Computed properties of HfV2S2Se3Te (Cm)

This crystal was built from Mo3S2Se3Te (Cm; itself made from MoSe2 by substitution) by replacing Mo by Hf, then replacing 66.7% of the Hf by V in an ordered pattern.

The DFT code relaxed the cell in r2SCAN+D3(BJ), with the DFT code's soft PAW datasets, plane waves to 500 eV, Gaussian smearing of 0.1 eV. A copy was also relaxed with the hybrid HSE06+D3(BJ) and rVV10.

Computing times, on virtual CPUs of a shared Intel Xeon server
Method | k-points | One run
r2SCAN+D3(BJ) | 8×5×8 | 5.8 min on 16 CPUs
rVV10 | 8×5×8 | 8.8 min on 16 CPUs
HISS | 5×3×5 | 5.7 min on 6 CPUs
HSE06+D3(BJ) | 8×5×8 | 6.3 min on 16 CPUs
PBEsol+DMFT (w2dynamics) | 10×6×10 | not given
One run is the wall time to compute the 9-atom cell from scratch, at fixed geometry with those k-points, plus any analysis of its bands, orbitals and charges, which differs between methods. DMFT's k-points and times are for primitive cells, which can have fewer atoms, and one run covers its bands and all the iterations of its loop.

r2SCAN+D3(BJ) tends to overstate a metal's moments. The formation energy's elemental references include the S8 molecule. HSE06+D3(BJ): In tests on layered crystals, this functional made a layer's own lattice about 1% too small, and put the layers about 3% too close. HSE06+D3(BJ) tends to make a metal's bands too wide and its moments too large, so a GGA is often nearer to measurement. The density of states is a broadened average over interpolated bands, and can be 20% or more from the value at the Fermi level itself. The spins were started parallel, and another order may lie lower.

The crystal is monoclinic (Cm). Its primitive cell in POSCAR format:
HfV2S2Se3Te
1.0
0 3.4334 0
-1.9889 0 6.3434
8.9562 -1.7167 -0.0026
S Se V Hf Te
2 3 2 1 1
Direct
0.9121 0.2172 0.8242
0.256 0.2321 0.512
0.199 0.7529 0.3981
0.5243 0.754 0.0487
0.5801 0.2815 0.1601
0.7808 0.008 0.5616
0.4441 0.0157 0.8882
0.1127 0.0209 0.2255
0.8571 0.7146 0.7143

Property | r2SCAN+D3(BJ) | HSE06+D3(BJ) | rVV10
Formation energy (eV/atom) | −0.986 | −0.997 | −0.809
Spin moment per atom (μB) | 0.26 | 0.30 | 0.23
Volume per atom (Å³) | 21.67 | 20.06 | 22.43
Density of states within 0.4 eV of E_F (states/eV per atom) | 0.38 | 0.23 | 0.52

It has no band gap in r2SCAN+D3(BJ), and the states at the Fermi level are mainly V d and Se p. It has none in HSE06+D3(BJ) either. Dynamical mean-field theory (PBEsol+DMFT in w2dynamics; U = 4.9 eV and J = 0.64 eV on V d; a static U of 3 eV on S p and 3 eV on Se p and 2 eV on Te p) describes the paramagnet at 600 K. Such results depend on U and J, and some true Mott insulators stay metals. The paramagnet is a metal whose quasiparticles are damped, so its mass enhancement is rough. It has a mass enhancement of 1.7 and unscreened d moments of up to 0.8 μB.

Its r2SCAN+D3(BJ) energy of mixing from Hf3S2Se3Te and V3S2Se3Te in the Cm structure is +35 meV/atom.